Trigonal Au3VSe3S from first principles

Au3VSe3S was modelled from Cu3NbSe4 (P-43m) by replacing Cu by Au, then replacing 25% of the Se by S in an ordered pattern, then replacing Nb by V.

Method
We optimised the atoms and lattice with plane-wave PBE, keeping the symmetry. For comparison we relaxed it with the machine-learned potential SevenNet-l3i5.

Computing times, on virtual CPUs of a shared Intel Xeon (Granite Rapids) server
Method | k-points | One run
PBE | 4×4×4 | 59 s on 1 CPU
SevenNet-l3i5 | n/a | under 1 s on 1 CPU
One run is the wall time to compute the 8-atom cell from scratch, at fixed geometry with those k-points, plus any analysis of its bands, orbitals and charges, which differs between methods.

The formation energy's elemental references include the S8 molecule.

Structure
The crystal is trigonal (R3m). Its primitive cell in extended XYZ format, in Å:
8
Lattice="6.0245 0.0717 0.0717 0.0717 6.0245 0.0717 0.0717 0.0717 6.0245" pbc="T T T"
Au 3.019 0.057 0.057
Au 0.057 0.057 3.019
Au 0.057 3.019 0.057
S 1.309 1.309 1.309
Se 4.698 4.698 1.577
Se 4.698 1.577 4.698
Se 1.577 4.698 4.698
V 0.005 0.005 0.005

Properties
Property | Method and value
Band gap (eV) | PBE gives 0.47
Formation energy (eV/atom) | PBE gives −0.275, SevenNet-l3i5 gives −0.290
Volume per atom (Å³) | PBE gives 27.32, SevenNet-l3i5 gives 30.26
Bulk modulus (GPa) | PBE gives 32
Harmonic-mean hole mass (m_e) | PBE gives 0.42
Shear modulus (GPa) | PBE gives 15
Highest TO phonon at Γ (cm⁻¹) | PBE gives 356, SevenNet-l3i5 gives 378

In PBE the gap is indirect; the valence edge is mainly Se p and Au d; the conduction edge is mainly V d.

Stability
At 0 K, PBE finds no imaginary vibration at the zone centre, though SevenNet-l3i5 finds a vibration that is very soft or unstable.